Computed properties of TiTa2Al9 (C2/m)

TiTa2Al9 was derived from TiNb2Al9 (C2/m; itself made from NbAl3 by substitution) by replacing Nb by Ta.

We optimised the atoms and lattice with plane-wave PBEsol in VASP, keeping the symmetry. For comparison we relaxed it with the machine-learned potential PET-OMAD-S.

Computing times, on virtual CPUs of a shared server
Method | k-points | One run
PBEsol (VASP) | 9×9×3 | 2.7 min on 2 CPUs
r2SCAN+rVV10 (VASP) | 9×9×3 | 7.3 min on 4 CPUs
PET-OMAD-S | n/a | under 1 s on 1 CPU
One run is the wall time to compute the 12-atom cell from scratch, at fixed geometry with those k-points, plus any analysis of its bands, orbitals and charges, which differs between methods.

The density of states is a broadened average over interpolated bands, and can be 20% or more from the value at the Fermi level itself. The k-mesh alone can make changes of about 3% in the density of states, so its trend here is hardly resolved.

The crystal is monoclinic (C2/m). Its primitive cell in POSCAR format:
TiTa2Al9
1.0
4.6755 -1.9109 -0.0067
4.6755 1.9109 -0.0067
-4.6795 0 10.4747
Al Ti Ta
9 1 2
Direct
0.4972 0.4972 0.6634
0.7492 0.7492 0.9163
0.2487 0.2487 0.7494
0.5028 0.5028 0.3366
0.7489 0.7489 0.5832
0.2511 0.2511 0.4168
0.5 0.5 0
0.7513 0.7513 0.2506
0.2508 0.2508 0.0837
0 0 0.5
0.9995 0.9995 0.8333
0.0005 0.0005 0.1667

Property | PBEsol | PET-OMAD-S
Formation energy (eV/atom) | −0.356 | −0.348
Volume per atom (Å³) | 15.59 | 15.57
Bulk modulus (GPa) | n/a | 115
Density of states within 0.4 eV of E_F (states/eV per atom) | 0.26 | n/a

It has no band gap in PBEsol, and the states at the Fermi level are mainly Ta d and Ti d.

At 0 K, PET-OMAD-S finds no imaginary vibration in a supercell of 48 atoms.